Relaxed structures: GaAlO3

In GaAlO3, a fraction x of the Ga atoms was replaced by In. Every composition used one cell of 10 atoms with 2 of these sites, and the atoms and the lattice relaxed.

InGaAl2O6 (Cm), relaxed in PBE (Quantum ESPRESSO):
{"group": "Cm", "cell": {"a": 12.513, "b": 3.102, "c": 5.901, "beta": 102.78}, "sites": [["Al", "2a", 0.0978, 0, 0.8013], ["Al", "2a", 0.1542, 0.5, 0.3074], ["Ga", "2a", 0.4155, 0.5, 0.2067], ["In", "2a", 0.3452, 0, 0.6776], ["O", "2a", 0.0222, 0.5, 0.7588], ["O", "2a", 0.1531, 0, 0.1108], ["O", "2a", 0.1642, 0, 0.5537], ["O", "2a", 0.317, 0.5, 0.4082], ["O", "2a", 0.3317, 0.5, 0.9099], ["O", "2a", 0.4991, 0, 0.2655]]}

InAlO3 (Cm), relaxed in PBE (Quantum ESPRESSO) (doubtful):
{"group": "Cm", "cell": {"a": 12.409, "b": 3.178, "c": 5.969, "beta": 97.87}, "sites": [["Al", "2a", 0.3458, 0, 0.6712], ["Al", "2a", 0.4, 0.5, 0.1825], ["In", "2a", 0.0724, 0, 0.8426], ["In", "2a", 0.1516, 0.5, 0.3646], ["O", "2a", 0.1731, 0, 0.1366], ["O", "2a", 0.1912, 0, 0.6135], ["O", "2a", 0.3362, 0.5, 0.4371], ["O", "2a", 0.3558, 0.5, 0.8788], ["O", "2a", 0.477, 0, 0.2001], ["O", "2a", 0.4969, 0, 0.6731]]}
